Relaxed structures: BaPtS6

One point defect at a time was put into BaPtS6: S vacancy (next to 1 Pt and 1 S); Pt-on-S antisite (next to 1 Pt and 1 S); S vacancy (next to 1 S). The perfect cell has 24 atoms. Its lattice was held, and the atoms relaxed.

BaPtS6 (P-1), relaxed in r2SCAN (VASP):
{"group": "P-1", "cell": {"a": 5.598, "b": 5.967, "c": 7.721, "alpha": 109.04, "beta": 92.96, "gamma": 98.29}, "sites": [["Ba", "1a", 0, 0, 0], ["Pt", "1e", 0.5, 0.5, 0], ["S", "2i", 0.1275, 0.5612, 0.1187], ["S", "2i", 0.3318, 0.5323, 0.5542], ["S", "2i", 0.4464, 0.7405, 0.8189]]}

BaPtS6 (P-1), relaxed in PBEsol (VASP):
{"group": "P-1", "cell": {"a": 5.525, "b": 5.878, "c": 7.476, "alpha": 107.74, "beta": 93.98, "gamma": 98.35}, "sites": [["Ba", "1a", 0, 0, 0], ["Pt", "1e", 0.5, 0.5, 0], ["S", "2i", 0.1297, 0.5598, 0.1237], ["S", "2i", 0.3301, 0.5471, 0.5454], ["S", "2i", 0.4459, 0.7525, 0.8195]]}

A neutral S vacancy (next to 1 Pt and 1 S) in BaPtS6 (P-1), 24-atom cell, relaxed in r2SCAN (VASP):
23
Lattice="-6.4301 5.9358 0.0387 4.3461 3.2241 7.2879 6.0175 2.6307 -7.2309" pbc="T T T"
S 3.355 3.679 -5.847
S 3.61 4.149 -3.89
S 1.615 4.608 -3.293
S 7.073 4.1 -3.181
S -3.486 4.775 -1.301
S 7.469 4.776 -1.31
S 1.923 5.052 -1.339
S 3.733 8.787 -0.763
S 4.331 2.977 -0.695
S -0.537 3.024 -0.563
Pt 2.06 3.075 -0.104
Pt -2.959 2.967 0.115
Ba 4.799 5.936 0.121
Ba -0.902 5.965 0.056
Pt 1.508 8.867 0.108
S 5.128 8.935 0.87
S -0.724 8.925 0.998
S -3.959 7.091 1.223
S 1.958 6.926 1.327
S -3.466 7.487 3.145
S 2.459 7.177 3.277
S 0.537 7.162 4.174
Ba 4.31 3.246 7.014

A neutral S vacancy (next to 1 Pt and 1 S) in BaPtS6 (P-1), 24-atom cell, relaxed in PBEsol (VASP):
23
Lattice="-6.3483 5.8471 0.1714 4.2245 3.2681 7.1053 6.0016 2.4946 -7.0647" pbc="T T T"
S 3.362 3.432 -5.681
S 3.564 3.855 -3.694
S 6.942 4.231 -3.171
S 1.603 4.559 -3.239
S 7.367 4.758 -1.257
S 1.884 5.009 -1.269
S -3.427 4.733 -1.141
S 4.257 2.909 -0.71
S 3.683 8.66 -0.704
S -0.515 2.978 -0.556
Pt 1.994 3.004 -0.107
Ba 4.721 5.825 0.132
Pt -2.887 2.894 0.188
Ba -0.869 5.872 0.153
Pt 1.49 8.721 0.197
S 5.087 8.774 0.937
S -0.704 8.771 1.117
S -3.893 6.946 1.324
S 1.95 6.777 1.375
S -3.452 7.459 3.235
S 2.448 7.041 3.335
S 0.486 7.206 4.125
Ba 4.184 3.275 6.889

A neutral Pt-on-S antisite (next to 1 Pt and 1 S) in BaPtS6 (P-1), 24-atom cell, relaxed in r2SCAN (VASP):
24
Lattice="-6.4301 5.9358 0.0387 4.3461 3.2241 7.2879 6.0175 2.6307 -7.2309" pbc="T T T"
Pt 2.745 5.592 -7.103
S 4.155 4.129 -4.229
S 7.198 4.132 -3.555
S 2.041 4.268 -3.007
S 7.415 4.928 -1.613
S -3.583 4.848 -1.27
S 1.881 4.664 -1.034
S 3.634 8.862 -0.979
S 4.415 2.933 -0.854
Ba -0.77 6.124 -0.212
S -0.954 3.095 -0.073
Ba 4.664 5.984 -0.078
Pt 1.44 8.999 -0.137
Pt 2.345 2.777 0.245
S 4.826 8.953 0.774
S -0.7 9.058 0.818
S -3.527 6.717 1.301
S 1.925 7.188 1.27
S 7.382 6.914 1.428
Pt 0.118 2.554 1.907
S -3.185 7.172 3.25
S 2.282 7.757 3.18
S 0.359 7.563 4.091
Ba 4.309 3.31 7.007

A neutral Pt-on-S antisite (next to 1 Pt and 1 S) in BaPtS6 (P-1), 24-atom cell, relaxed in PBEsol (VASP):
24
Lattice="-6.3483 5.8471 0.1714 4.2245 3.2681 7.1053 6.0016 2.4946 -7.0647" pbc="T T T"
Pt 2.754 5.4 -6.902
S 4.214 3.967 -4.09
S 7.151 4.036 -3.449
S 2.104 4.222 -2.988
S 7.325 4.892 -1.529
S -3.566 4.829 -1.12
S 1.847 4.638 -1.016
S 4.352 2.881 -0.852
S 3.572 8.71 -0.898
S -0.954 3.025 -0.143
Ba 4.591 5.875 -0.027
Ba -0.779 6.018 -0.032
Pt 1.418 8.849 -0.013
Pt 2.289 2.756 0.237
S 4.754 8.792 0.865
S -0.694 8.906 0.972
S 1.902 7.012 1.325
S -3.524 6.603 1.401
S 7.297 6.75 1.395
Pt 0.101 2.538 1.848
S 2.245 7.632 3.228
S -3.124 7.073 3.35
S 0.271 7.667 4.03
Ba 4.164 3.324 6.867

A neutral S vacancy (next to 1 S) in BaPtS6 (P-1), 24-atom cell, relaxed in r2SCAN (VASP):
23
Lattice="-6.4301 5.9358 0.0387 4.3461 3.2241 7.2879 6.0175 2.6307 -7.2309" pbc="T T T"
Ba -0.263 8.528 -7.029
S 3.542 3.844 -4.031
S 1.582 3.853 -3.146
S 7.26 4.103 -2.284
S 1.895 4.632 -1.29
S -3.519 4.858 -1.323
S 3.815 8.858 -1.125
S 4.406 2.68 -0.853
S -0.955 2.877 -0.721
Ba 4.841 5.816 -0.515
Pt 1.595 8.744 -0.436
Pt 2.345 2.896 0.231
Ba -0.829 5.902 0.284
S -0.496 8.987 0.599
S 4.945 8.709 0.66
S 0.161 2.973 1.075
S 2.064 7.133 1.208
S 7.518 6.806 1.271
S -3.59 7.16 1.889
S 2.352 7.953 3.056
S 2.644 2.278 3.676
S 0.413 7.928 3.973
Pt 1.157 6.116 7.219

A neutral S vacancy (next to 1 S) in BaPtS6 (P-1), 24-atom cell, relaxed in PBEsol (VASP):
23
Lattice="-6.3483 5.8471 0.1714 4.2245 3.2681 7.1053 6.0016 2.4946 -7.0647" pbc="T T T"
Ba -0.189 8.321 -6.733
S 3.542 3.689 -3.837
S 1.551 3.845 -3.061
S 7.118 4.018 -2.261
S 1.864 4.644 -1.208
S -3.492 4.823 -1.201
S 3.76 8.755 -1.023
S 4.342 2.668 -0.873
S -0.946 2.855 -0.689
Ba 4.784 5.75 -0.456
Pt 1.565 8.594 -0.321
Pt 2.315 2.874 0.232
Ba -0.823 5.811 0.338
S -0.488 8.837 0.74
S 4.876 8.576 0.771
S 0.164 2.933 1.112
S 2.053 6.948 1.242
S 7.432 6.673 1.269
S -3.549 7.024 1.95
S 2.375 7.69 3.121
S 2.546 2.303 3.552
S 0.388 7.842 3.906
Pt 1.075 6.131 7.117
